Crystal record: PtPdNi2Ge4 (Pm)

PtPdNi2Ge4 was modelled from PtPdNi2Si4 (Pm; itself made from NiSi by substitution) by replacing Si by Ge.

PBEsol: plane-wave DFT (VASP), gave the structure
PET-OMat-S: machine-learned potential, relaxed for itself

Computing times, on virtual CPUs of a shared server
Method | k-points | One run
PBEsol (VASP) | 7×11×6 | 2.1 min on 6 CPUs
SCAN (VASP) | 7×11×6 | 6.8 min on 12 CPUs
PET-OMat-S | n/a | under 1 s on 1 CPU
One run is the wall time to compute the 8-atom cell from scratch, at fixed geometry with those k-points, plus any analysis of its bands, orbitals and charges, which differs between methods.

The density of states is a broadened average over interpolated bands, and can be 20% or more from the value at the Fermi level itself. The properties listed below are for a state with no moment on Ni.

The crystal is monoclinic, Pm (No. 6), with a = 5.516 Å, b = 3.534 Å, c = 5.974 Å, β = 90.1°. Its sites are Ge 1b (0.811, 1/2, 0.607), 1a (0.182, 0, 0.434), 1b (0.312, 1/2, 0.892), 1a (0.684, 0, 0.066); Ni 1a (0.507, 0, 0.695), 1a (0.007, 0, 0.805); Pd 1b (0.498, 1/2, 0.318); Pt 1b (0.999, 1/2, 0.183).

At 0 K, PET-OMat-S finds no imaginary vibration in a supercell of 64 atoms.

Formation energy (eV/atom): PBEsol gives −0.441, PET-OMat-S gives −0.370
Volume per atom (Å³): PBEsol gives 14.56, PET-OMat-S gives 15.19
Bulk modulus (GPa): PET-OMat-S gives 131
Density of states within 0.4 eV of E_F (states/eV per atom): PBEsol gives 0.30

It has no band gap in PBEsol. Local-orbital BLYP in the program SIESTA disagrees on the formation energy, giving −0.218 eV/atom.